Relaxed structures: AgTiGe

The outermost plane of Ag on both faces of a (10-10) film of AgTiGe was replaced by Zn, Pd or Tl. The film has 18 atoms in its cell. They relaxed, at the in-plane lattice that an earlier step gave it.

A (10-10) film of AgTiGe, about 12 Å thick (on the ordered crystal's own axes), spin-polarized, relaxed in PBE:
18
Lattice="6.7385 0 0 0 3.9019 0 0 0 23.6458" pbc="T T F"
Ti 1.688 1.951 6.849
Ge 0.016 0 6.981
Ag 4.149 0 7.11
Ge 3.491 1.951 8.779
Ti 6.209 1.951 8.847
Ag 1.714 0 9.022
Ag 4.266 0 10.362
Ge 0.018 0 10.888
Ti 2.032 1.951 11.3
Ti 5.401 1.951 12.346
Ge 3.387 0 12.758
Ag 0.897 0 13.283
Ag 5.084 0 14.624
Ti 2.84 1.951 14.799
Ge 0.122 1.951 14.867
Ag 0.78 0 16.536
Ge 3.386 0 16.665
Ti 5.057 1.951 16.797

A (10-10) film of AgTiGe, about 12 Å thick (on the ordered crystal's own axes), with Zn for the outermost Ag, spin-polarized, relaxed in PBE:
18
Lattice="6.7385 0 0 0 3.9019 0 0 0 22.9478" pbc="T T F"
Zn 3.955 0 6.426
Ti 1.696 1.951 6.512
Ge 6.689 0 6.723
Ge 3.569 1.951 8.346
Ti 6.256 1.951 8.599
Ag 1.763 0 8.688
Ag 4.293 0 9.97
Ge 0.052 0 10.567
Ti 2.05 1.951 10.972
Ti 5.42 1.951 11.976
Ge 3.421 0 12.381
Ag 0.924 0 12.978
Ag 5.132 0 14.26
Ti 2.887 1.951 14.348
Ge 0.2 1.951 14.602
Ge 3.319 0 16.225
Ti 5.065 1.951 16.436
Zn 0.586 0 16.522

A (10-10) film of AgTiGe, about 12 Å thick (on the ordered crystal's own axes), with Pd for the outermost Ag, spin-polarized, relaxed in PBE:
18
Lattice="6.7385 0 0 0 3.9019 0 0 0 22.9478" pbc="T T F"
Ti 1.619 1.951 6.542
Ge 6.687 0 6.605
Pd 4.259 0 7.106
Ge 3.486 1.951 8.416
Ti 6.218 1.951 8.467
Ag 1.7 0 8.645
Ag 4.273 0 10.03
Ge 0.039 0 10.538
Ti 2.044 1.951 10.955
Ti 5.413 1.951 11.993
Ge 3.408 0 12.41
Ag 0.903 0 12.918
Ag 5.069 0 14.303
Ge 0.117 1.951 14.532
Ti 2.848 1.951 14.481
Pd 0.89 0 15.841
Ge 3.318 0 16.343
Ti 4.988 1.951 16.406

A (10-10) film of AgTiGe, about 12 Å thick (on the ordered crystal's own axes), with Tl for the outermost Ag, spin-polarized, relaxed in PBE:
18
Lattice="6.7385 0 0 0 3.9019 0 0 0 22.9478" pbc="T T F"
Tl 3.929 0 5.857
Ti 1.614 1.951 6.564
Ge 6.704 0 6.762
Ge 3.592 1.951 8.302
Ti 6.26 1.951 8.639
Ag 1.801 0 8.705
Ag 4.3 0 9.98
Ge 0.054 0 10.565
Ti 2.069 1.951 10.948
Ti 5.439 1.951 12
Ge 3.423 0 12.383
Ag 0.931 0 12.968
Ag 5.171 0 14.243
Ti 2.891 1.951 14.309
Ge 0.222 1.951 14.646
Ge 3.335 0 16.186
Ti 4.983 1.951 16.384
Tl 0.56 0 17.091
